Relaxed structures: Ni4Cu5Sn3

In Ni4Cu5Sn3, every Ni atom was replaced by Co, Pd or Au. Each began in the structure of Ni4Cu5Sn3, and the atoms and the lattice relaxed within its symmetry.

Pd4Cu5Sn3 (P3m1), held on the lattice of Ni4Cu5Sn3, relaxed in PBEsol (GPAW):
{"group": "P3m1", "cell": {"a": 4.206, "c": 10.29}, "sites": [["Cu", "1a", 0, 0, 0.5077], ["Cu", "1a", 0, 0, 0.7539], ["Cu", "1b", "1/3", "2/3", 0.0793], ["Cu", "1b", "1/3", "2/3", 0.8317], ["Cu", "1c", "2/3", "1/3", 0.1615], ["Pd", "1a", 0, 0, 0.251], ["Pd", "1b", "1/3", "2/3", 0.5827], ["Pd", "1c", "2/3", "1/3", 0.4162], ["Pd", "1c", "2/3", "1/3", 0.9164], ["Sn", "1a", 0, 0, 0.0018], ["Sn", "1b", "1/3", "2/3", 0.3287], ["Sn", "1c", "2/3", "1/3", 0.6691]]}
